Relaxed structures: Rh3Ni

Films of Rh3Ni with (110) faces were cut to different thicknesses. Each has the bulk's composition, and bare surfaces. Indices refer to the conventional cell of the ordered crystal (Pmmm). On the cubic axes of the simpler crystal in which Ni and Rh aren't told apart, (110) is of the type {111}. The in-plane lattice was held at the bulk's, and all atoms relaxed.

The (110) surface of Rh3Ni (Pmmm), 4.3 Å film, spin-polarized, relaxed in PBEsol:
8
Lattice="5.244 0 0 0 4.5382 0 0 0 15.1514" pbc="T T F"
Rh 1.281 0.718 6.532
Rh 3.963 0.718 6.532
Rh 2.622 2.99 6.532
Ni 0 2.962 6.555
Rh 2.622 1.444 8.62
Ni 0 1.472 8.597
Rh 1.281 3.716 8.62
Rh 3.963 3.716 8.62

The (110) surface of Rh3Ni (Pmmm), 4.3 Å film, spin-polarized, relaxed in r2SCAN (doubtful):
8
Lattice="5.2723 0 0 0 4.5564 0 0 0 15.1514" pbc="T T F"
Rh 1.288 0.718 6.516
Rh 3.985 0.718 6.516
Rh 2.636 3.015 6.512
Ni 0 2.993 6.558
Rh 2.636 1.437 8.64
Ni 0 1.459 8.594
Rh 1.288 3.734 8.636
Rh 3.985 3.734 8.636

The (110) surface of Rh3Ni (Pmmm), 6.5 Å film, spin-polarized, relaxed in PBEsol:
12
Lattice="5.244 0 0 0 4.5382 0 0 0 17.3027" pbc="T T F"
Rh 1.284 0.707 6.547
Rh 3.96 0.707 6.547
Rh 2.622 2.967 6.541
Ni 0 2.958 6.592
Ni 0 1.443 8.651
Rh 2.622 1.443 8.651
Rh 1.273 3.713 8.651
Rh 3.971 3.713 8.651
Ni 0 4.467 10.711
Rh 1.284 2.179 10.755
Rh 3.96 2.179 10.755
Rh 2.622 4.458 10.762

The (110) surface of Rh3Ni (Pmmm), 6.5 Å film, spin-polarized, relaxed in r2SCAN (doubtful):
12
Lattice="5.2723 0 0 0 4.5564 0 0 0 17.3027" pbc="T T F"
Rh 1.273 0.713 6.519
Rh 3.999 0.713 6.519
Ni 0 2.97 6.545
Rh 2.636 2.996 6.497
Ni 0 1.449 8.651
Rh 2.636 1.449 8.651
Rh 1.288 3.727 8.651
Rh 3.984 3.727 8.651
Rh 1.273 2.186 10.783
Rh 3.999 2.186 10.783
Ni 0 4.484 10.758
Rh 2.636 4.458 10.806

The (110) surface of Rh3Ni (Pmmm), 8.6 Å film, relaxed in PBEsol:
16
Lattice="5.244 0 0 0 4.5382 0 0 0 19.4541" pbc="T T F"
Rh 1.275 0.726 6.537
Rh 3.969 0.726 6.537
Ni 0 2.976 6.584
Rh 2.622 2.995 6.552
Rh 2.622 1.439 8.651
Ni 0 1.45 8.677
Rh 1.275 3.719 8.671
Rh 3.969 3.719 8.671
Rh 1.275 2.158 10.783
Rh 3.969 2.158 10.783
Ni 0 4.427 10.778
Rh 2.622 4.439 10.803
Rh 1.275 0.613 12.917
Rh 3.969 0.613 12.917
Ni 0 2.902 12.87
Rh 2.622 2.883 12.902

The (110) surface of Rh3Ni (Pmmm), 8.6 Å film, relaxed in r2SCAN:
16
Lattice="5.2723 0 0 0 4.5564 0 0 0 19.4541" pbc="T T F"
Rh 1.279 0.741 6.527
Rh 3.993 0.741 6.527
Rh 2.636 3.015 6.535
Ni 0 2.999 6.572
Rh 2.636 1.444 8.649
Ni 0 1.463 8.677
Rh 1.279 3.737 8.669
Rh 3.993 3.737 8.669
Rh 1.279 2.164 10.785
Rh 3.993 2.164 10.785
Ni 0 4.438 10.777
Rh 2.636 4.457 10.805
Rh 1.279 0.604 12.927
Rh 3.993 0.604 12.927
Ni 0 2.902 12.882
Rh 2.636 2.887 12.919

The (110) surface of Rh3Ni (Pmmm), 10.8 Å film, relaxed in PBEsol:
20
Lattice="5.244 0 0 0 4.5382 0 0 0 21.6054" pbc="T T F"
Rh 1.279 0.728 6.532
Rh 3.965 0.728 6.532
Rh 2.622 2.993 6.548
Ni 0 2.979 6.581
Rh 2.622 1.448 8.646
Ni 0 1.446 8.666
Rh 1.274 3.718 8.658
Rh 3.97 3.718 8.658
Rh 1.286 2.165 10.803
Rh 3.958 2.165 10.803
Ni 0 4.434 10.803
Rh 2.622 4.434 10.803
Rh 1.274 0.612 12.947
Rh 3.97 0.612 12.947
Ni 0 2.884 12.939
Rh 2.622 2.882 12.959
Ni 0 1.351 15.025
Rh 2.622 1.337 15.057
Rh 1.279 3.602 15.074
Rh 3.965 3.602 15.074

The (110) surface of Rh3Ni (Pmmm), 10.8 Å film, relaxed in r2SCAN:
20
Lattice="5.2723 0 0 0 4.5564 0 0 0 21.6054" pbc="T T F"
Rh 1.283 0.744 6.513
Rh 3.989 0.744 6.513
Rh 2.636 3.015 6.529
Ni 0 3.004 6.563
Rh 2.636 1.457 8.635
Rh 1.277 3.738 8.649
Rh 3.995 3.738 8.649
Ni 0 1.459 8.659
Rh 1.291 2.174 10.803
Rh 3.982 2.174 10.803
Ni 0 4.452 10.803
Rh 2.636 4.452 10.803
Ni 0 2.888 12.947
Rh 1.277 0.61 12.956
Rh 3.995 0.61 12.956
Rh 2.636 2.891 12.971
Ni 0 1.344 15.042
Rh 2.636 1.332 15.077
Rh 1.283 3.604 15.093
Rh 3.989 3.604 15.093
